Relaxed structures: NbW2MoSi8

Biaxial strain was applied to NbW2MoSi8 in the (010) plane. Positive strain is tensile. Indices refer to the conventional cell of the ordered crystal (P2/m). The atoms and the rest of the lattice relaxed, so that the only stress is the imposed one.

NbW2MoSi8 (P2/m), -0.5% biaxial strain in the (010) plane, relaxed in LDA (VASP):
{"group": "P2/m", "cell": {"a": 6.373, "b": 3.212, "c": 8.465, "beta": 112.1}, "sites": [["Mo", "1d", 0.5, 0, 0], ["Nb", "1h", 0.5, 0.5, 0.5], ["Si", "2m", 0.1634, 0, 0.3326], ["Si", "2m", 0.3309, 0, 0.6673], ["Si", "2n", 0.1687, 0.5, 0.8359], ["Si", "2n", 0.3328, 0.5, 0.1643], ["W", "1a", 0, 0, 0], ["W", "1f", 0, 0.5, 0.5]]}

NbW2MoSi8 (P2/m), +0.5% biaxial strain in the (010) plane, relaxed in LDA (VASP):
{"group": "P2/m", "cell": {"a": 6.437, "b": 3.188, "c": 8.55, "beta": 112.1}, "sites": [["Mo", "1d", 0.5, 0, 0], ["Nb", "1h", 0.5, 0.5, 0.5], ["Si", "2m", 0.1629, 0, 0.3327], ["Si", "2m", 0.3303, 0, 0.667], ["Si", "2n", 0.169, 0.5, 0.8363], ["Si", "2n", 0.3327, 0.5, 0.164], ["W", "1a", 0, 0, 0], ["W", "1f", 0, 0.5, 0.5]]}

NbW2MoSi8 (P2/m), +1% biaxial strain in the (010) plane, relaxed in LDA (VASP):
{"group": "P2/m", "cell": {"a": 6.469, "b": 3.176, "c": 8.593, "beta": 112.1}, "sites": [["Mo", "1d", 0.5, 0, 0], ["Nb", "1h", 0.5, 0.5, 0.5], ["Si", "2m", 0.1628, 0, 0.3328], ["Si", "2m", 0.3299, 0, 0.6668], ["Si", "2n", 0.1691, 0.5, 0.8366], ["Si", "2n", 0.3326, 0.5, 0.1639], ["W", "1a", 0, 0, 0], ["W", "1f", 0, 0.5, 0.5]]}

NbW2MoSi8 (P2/m), +1% biaxial strain in the (010) plane, other dimensions held, relaxed in LDA (VASP):
{"group": "P2/m", "cell": {"a": 6.469, "b": 3.2, "c": 8.593, "beta": 112.1}, "sites": [["Mo", "1d", 0.5, 0, 0], ["Nb", "1h", 0.5, 0.5, 0.5], ["Si", "2m", 0.1628, 0, 0.3329], ["Si", "2m", 0.3299, 0, 0.6667], ["Si", "2n", 0.1691, 0.5, 0.8366], ["Si", "2n", 0.3325, 0.5, 0.1638], ["W", "1a", 0, 0, 0], ["W", "1f", 0, 0.5, 0.5]]}
